Relaxed structures: Ru4HfZrSi4

In Ru4HfZrSi4, every Zr atom was replaced by Ti, Nb or Ta. Each began in the structure of Ru4HfZrSi4, and the atoms and the lattice relaxed within its symmetry.

Ru4HfZrSi4 (P4/mmm), relaxed in r2SCAN (VASP):
{"group": "P4/mmm", "cell": {"a": 4.077, "c": 9.278}, "sites": [["Hf", "1a", 0, 0, 0], ["Ru", "4i", 0, 0.5, 0.248], ["Si", "2g", 0, 0, 0.3728], ["Si", "2h", 0.5, 0.5, 0.1254], ["Zr", "1d", 0.5, 0.5, 0.5]]}

Ru4HfZrSi4 (P4/mmm), relaxed in PBEsol (VASP):
{"group": "P4/mmm", "cell": {"a": 4.052, "c": 9.279}, "sites": [["Hf", "1a", 0, 0, 0], ["Ru", "4i", 0, 0.5, 0.2481], ["Si", "2g", 0, 0, 0.3736], ["Si", "2h", 0.5, 0.5, 0.125], ["Zr", "1d", 0.5, 0.5, 0.5]]}

Ru4HfZrSi4 (P4/mmm), relaxed in WC (Quantum ESPRESSO):
{"group": "P4/mmm", "cell": {"a": 4.06, "c": 9.294}, "sites": [["Hf", "1a", 0, 0, 0], ["Ru", "4i", 0, 0.5, 0.2482], ["Si", "2g", 0, 0, 0.3735], ["Si", "2h", 0.5, 0.5, 0.1252], ["Zr", "1d", 0.5, 0.5, 0.5]]}

Ru4HfZrSi4 (P4/mmm), relaxed in SCAN (VASP):
{"group": "P4/mmm", "cell": {"a": 4.066, "c": 9.17}, "sites": [["Hf", "1a", 0, 0, 0], ["Ru", "4i", 0, 0.5, 0.2478], ["Si", "2g", 0, 0, 0.3723], ["Si", "2h", 0.5, 0.5, 0.1256], ["Zr", "1d", 0.5, 0.5, 0.5]]}

Ru4HfZrSi4 (P4/mmm), relaxed in BLYP (SIESTA):
{"group": "P4/mmm", "cell": {"a": 4.167, "c": 9.474}, "sites": [["Hf", "1a", 0, 0, 0], ["Ru", "4i", 0, 0.5, 0.2479], ["Si", "2g", 0, 0, 0.3734], ["Si", "2h", 0.5, 0.5, 0.1249], ["Zr", "1d", 0.5, 0.5, 0.5]]}

Ru4HfTiSi4 (P4/mmm), relaxed in PBEsol (VASP):
{"group": "P4/mmm", "cell": {"a": 4.038, "c": 9.199}, "sites": [["Hf", "1a", 0, 0, 0], ["Ru", "4i", 0, 0.5, 0.2511], ["Si", "2g", 0, 0, 0.3755], ["Si", "2h", 0.5, 0.5, 0.126], ["Ti", "1d", 0.5, 0.5, 0.5]]}

Ru4HfTiSi4 (P4/mmm), relaxed in BLYP (SIESTA):
{"group": "P4/mmm", "cell": {"a": 4.154, "c": 9.386}, "sites": [["Hf", "1a", 0, 0, 0], ["Ru", "4i", 0, 0.5, 0.2508], ["Si", "2g", 0, 0, 0.3754], ["Si", "2h", 0.5, 0.5, 0.1261], ["Ti", "1d", 0.5, 0.5, 0.5]]}

Ru4HfNbSi4 (P4/mmm), unstable to distortion according to a learned potential, relaxed in PBEsol (VASP):
{"group": "P4/mmm", "cell": {"a": 4.001, "c": 9.331}, "sites": [["Hf", "1a", 0, 0, 0], ["Nb", "1d", 0.5, 0.5, 0.5], ["Ru", "4i", 0, 0.5, 0.2505], ["Si", "2g", 0, 0, 0.3772], ["Si", "2h", 0.5, 0.5, 0.1238]]}

Ru4HfNbSi4 (P4/mmm), unstable to distortion according to a learned potential, relaxed in BLYP (SIESTA):
{"group": "P4/mmm", "cell": {"a": 4.125, "c": 9.499}, "sites": [["Hf", "1a", 0, 0, 0], ["Nb", "1d", 0.5, 0.5, 0.5], ["Ru", "4i", 0, 0.5, 0.2499], ["Si", "2g", 0, 0, 0.3763], ["Si", "2h", 0.5, 0.5, 0.1242]]}

Ru4HfTaSi4 (P4/mmm), unstable to distortion according to a learned potential, relaxed in PBEsol (VASP):
{"group": "P4/mmm", "cell": {"a": 4.007, "c": 9.276}, "sites": [["Hf", "1a", 0, 0, 0], ["Ru", "4i", 0, 0.5, 0.2527], ["Si", "2g", 0, 0, 0.3776], ["Si", "2h", 0.5, 0.5, 0.1244], ["Ta", "1d", 0.5, 0.5, 0.5]]}

Ru4HfTaSi4 (P4/mmm), unstable to distortion according to a learned potential, relaxed in WC (Quantum ESPRESSO):
{"group": "P4/mmm", "cell": {"a": 4.017, "c": 9.286}, "sites": [["Hf", "1a", 0, 0, 0], ["Ru", "4i", 0, 0.5, 0.2528], ["Si", "2g", 0, 0, 0.3774], ["Si", "2h", 0.5, 0.5, 0.1246], ["Ta", "1d", 0.5, 0.5, 0.5]]}

Ru4HfTaSi4 (P4/mmm), unstable to distortion according to a learned potential, relaxed in SCAN (VASP):
{"group": "P4/mmm", "cell": {"a": 4.025, "c": 9.131}, "sites": [["Hf", "1a", 0, 0, 0], ["Ru", "4i", 0, 0.5, 0.2533], ["Si", "2g", 0, 0, 0.3765], ["Si", "2h", 0.5, 0.5, 0.1256], ["Ta", "1d", 0.5, 0.5, 0.5]]}

Ru4HfTaSi4 (P4/mmm), unstable to distortion according to a learned potential, relaxed in BLYP (SIESTA):
{"group": "P4/mmm", "cell": {"a": 4.125, "c": 9.446}, "sites": [["Hf", "1a", 0, 0, 0], ["Ru", "4i", 0, 0.5, 0.2525], ["Si", "2g", 0, 0, 0.3774], ["Si", "2h", 0.5, 0.5, 0.1246], ["Ta", "1d", 0.5, 0.5, 0.5]]}

Ru4HfTaSi4 (P4/mmm), held on the lattice of Ru4HfZrSi4, relaxed in r2SCAN (VASP):
{"group": "P4/mmm", "cell": {"a": 4.077, "c": 9.277}, "sites": [["Hf", "1a", 0, 0, 0], ["Ru", "4i", 0, 0.5, 0.2533], ["Si", "2g", 0, 0, 0.3762], ["Si", "2h", 0.5, 0.5, 0.1261], ["Ta", "1d", 0.5, 0.5, 0.5]]}

Ru4HfTaSi4 (P4/mmm), held on the lattice of Ru4HfZrSi4, relaxed in PBEsol (VASP):
{"group": "P4/mmm", "cell": {"a": 4.052, "c": 9.279}, "sites": [["Hf", "1a", 0, 0, 0], ["Ru", "4i", 0, 0.5, 0.2529], ["Si", "2g", 0, 0, 0.3765], ["Si", "2h", 0.5, 0.5, 0.1257], ["Ta", "1d", 0.5, 0.5, 0.5]]}

Ru4HfTaSi4 (P4/mmm), held on the lattice of Ru4HfZrSi4, relaxed in BLYP (SIESTA):
{"group": "P4/mmm", "cell": {"a": 4.167, "c": 9.474}, "sites": [["Hf", "1a", 0, 0, 0], ["Ru", "4i", 0, 0.5, 0.2527], ["Si", "2g", 0, 0, 0.3765], ["Si", "2h", 0.5, 0.5, 0.1256], ["Ta", "1d", 0.5, 0.5, 0.5]]}
